Relaxed structures: SnSTe

A second layer was laid on a sheet of SnSTe, in different stackings. The atoms and the in-plane lattice relaxed, and the threefold axis kept the layers from sliding.

A sheet of SnSTe, relaxed in r2SCAN+D3(BJ) (VASP):
3
Lattice="3.8759 0 0 -1.9379 3.3566 0 0 0 16.345" pbc="T T F"
Te 0 2.238 6.566
Sn 0 0 8.398
S 1.938 1.119 9.804

A sheet of SnSTe, relaxed in rev-vdW-DF2 (Quantum ESPRESSO):
3
Lattice="3.8703 0 0 -1.9351 3.3518 0 0 0 16.345" pbc="T T F"
Te 0 2.235 6.504
Sn 0 0 8.416
S 1.935 1.117 9.848

A sheet of SnSTe, relaxed in optB86b-vdW (VASP):
3
Lattice="3.8523 0 0 -1.9262 3.3362 0 0 0 16.345" pbc="T T F"
Te 0 2.224 6.504
Sn 0 0 8.416
S 1.926 1.112 9.847

A sheet of SnSTe, relaxed in r2SCAN+rVV10 (VASP):
3
Lattice="3.8699 0 0 -1.935 3.3514 0 0 0 16.345" pbc="T T F"
Te 0 2.234 6.565
Sn 0 0 8.398
S 1.935 1.117 9.805

A sheet of SnSTe, two layers, parallel, Te over S, relaxed in r2SCAN+D3(BJ) (VASP):
6
Lattice="3.8697 0 0 -1.9348 3.3512 0 0 0 23.371" pbc="T T F"
Te 1.935 1.117 6.53
Sn 0 2.234 8.357
S 0 0 9.771
Te 0 0 13.611
Sn 1.935 1.117 15.455
S 0 2.234 16.864

A sheet of SnSTe, two layers, parallel, Te over S, relaxed in rev-vdW-DF2 (Quantum ESPRESSO):
6
Lattice="3.8656 0 0 -1.9328 3.3477 0 0 0 23.371" pbc="T T F"
Te 1.933 1.116 6.471
Sn 0 2.232 8.379
S 0 0 9.825
Te 0 0 13.538
Sn 1.933 1.116 15.47
S 0 2.232 16.905

A sheet of SnSTe, two layers, parallel, Te over S, relaxed in optB86b-vdW (VASP):
6
Lattice="3.8497 0 0 -1.9248 3.3339 0 0 0 23.371" pbc="T T F"
Te 1.925 1.111 6.478
Sn 0 2.223 8.385
S 0 0 9.828
Te 0 0 13.536
Sn 1.925 1.111 15.464
S 0 2.223 16.898

A sheet of SnSTe, two layers, parallel, Te over S, relaxed in r2SCAN+rVV10 (VASP):
6
Lattice="3.8655 0 0 -1.9328 3.3476 0 0 0 23.371" pbc="T T F"
Te 1.933 1.116 6.514
Sn 0 2.232 8.344
S 0 0 9.76
Te 0 0 13.623
Sn 1.933 1.116 15.469
S 0 2.232 16.879

A sheet of SnSTe, two layers, parallel, Te over Sn, relaxed in r2SCAN+D3(BJ) (VASP):
6
Lattice="3.8713 0 0 -1.9356 3.3526 0 0 0 22.671" pbc="T T F"
Te 1.936 1.118 6.503
Sn 0 2.235 8.335
S 0 0 9.752
Te 0 2.235 12.934
Sn 0 0 14.779
S 1.936 1.118 16.186

A sheet of SnSTe, two layers, parallel, Te over Sn, relaxed in rev-vdW-DF2 (Quantum ESPRESSO):
6
Lattice="3.8718 0 0 -1.9359 3.3531 0 0 0 22.671" pbc="T T F"
Te 1.936 1.118 6.471
Sn 0 2.235 8.382
S 0 0 9.836
Te 0 2.235 12.839
Sn 0 0 14.762
S 1.936 1.118 16.198

A sheet of SnSTe, two layers, parallel, Te over Sn, relaxed in optB86b-vdW (VASP):
6
Lattice="3.8566 0 0 -1.9283 3.3399 0 0 0 22.671" pbc="T T F"
Te 1.928 1.113 6.475
Sn 0 2.227 8.381
S 0 0 9.833
Te 0 2.227 12.842
Sn 0 0 14.761
S 1.928 1.113 16.195

A sheet of SnSTe, two layers, parallel, Te over Sn, relaxed in r2SCAN+rVV10 (VASP):
6
Lattice="3.8667 0 0 -1.9334 3.3487 0 0 0 22.671" pbc="T T F"
Te 1.933 1.116 6.496
Sn 0 2.232 8.332
S 0 0 9.752
Te 0 2.232 12.933
Sn 0 0 14.783
S 1.933 1.116 16.192

A sheet of SnSTe, two layers, parallel, Te over Te, relaxed in r2SCAN+D3(BJ) (VASP):
6
Lattice="3.8805 0 0 -1.9403 3.3606 0 0 0 22.671" pbc="T T F"
Te 1.94 1.12 6.558
Sn 0 2.24 8.373
S 0 0 9.791
Te 1.94 1.12 12.899
Sn 0 2.24 14.729
S 0 0 16.138

A sheet of SnSTe, two layers, parallel, Te over Te, relaxed in rev-vdW-DF2 (Quantum ESPRESSO):
6
Lattice="3.8799 0 0 -1.9399 3.3601 0 0 0 22.671" pbc="T T F"
Te 1.94 1.12 6.503
Sn 0 2.24 8.397
S 0 0 9.851
Te 1.94 1.12 12.826
Sn 0 2.24 14.736
S 0 0 16.175

A sheet of SnSTe, two layers, parallel, Te over Te, relaxed in optB86b-vdW (VASP):
6
Lattice="3.8634 0 0 -1.9317 3.3458 0 0 0 22.671" pbc="T T F"
Te 1.932 1.115 6.5
Sn 0 2.231 8.392
S 0 0 9.843
Te 1.932 1.115 12.834
Sn 0 2.231 14.741
S 0 0 16.178

A sheet of SnSTe, two layers, parallel, Te over Te, relaxed in r2SCAN+rVV10 (VASP):
6
Lattice="3.8766 0 0 -1.9383 3.3573 0 0 0 22.671" pbc="T T F"
Te 1.938 1.119 6.546
Sn 0 2.238 8.363
S 0 0 9.784
Te 1.938 1.119 12.906
Sn 0 2.238 14.74
S 0 0 16.15

A sheet of SnSTe, two layers, turned 180°, Te over S, relaxed in r2SCAN+D3(BJ) (VASP):
6
Lattice="3.8681 0 0 -1.934 3.3498 0 0 0 23.371" pbc="T T F"
Te 1.934 1.117 6.517
Sn 0 2.233 8.347
S 0 0 9.761
Te 0 0 13.621
Sn 0 2.233 15.467
S 1.934 1.117 16.876

A sheet of SnSTe, two layers, turned 180°, Te over S, relaxed in rev-vdW-DF2 (Quantum ESPRESSO):
6
Lattice="3.8599 0 0 -1.9299 3.3428 0 0 0 23.371" pbc="T T F"
Te 1.93 1.114 6.463
Sn 0 2.229 8.382
S 0 0 9.828
Te 0 0 13.531
Sn 0 2.229 15.474
S 1.93 1.114 16.912

A sheet of SnSTe, two layers, turned 180°, Te over S, relaxed in optB86b-vdW (VASP):
6
Lattice="3.8451 0 0 -1.9226 3.33 0 0 0 23.371" pbc="T T F"
Te 1.923 1.11 6.474
Sn 0 2.22 8.388
S 0 0 9.832
Te 0 0 13.528
Sn 0 2.22 15.466
S 1.923 1.11 16.901

A sheet of SnSTe, two layers, turned 180°, Te over S, relaxed in r2SCAN+rVV10 (VASP):
6
Lattice="3.864 0 0 -1.932 3.3463 0 0 0 23.371" pbc="T T F"
Te 1.932 1.115 6.507
Sn 0 2.231 8.34
S 0 0 9.756
Te 0 0 13.626
Sn 0 2.231 15.475
S 1.932 1.115 16.885
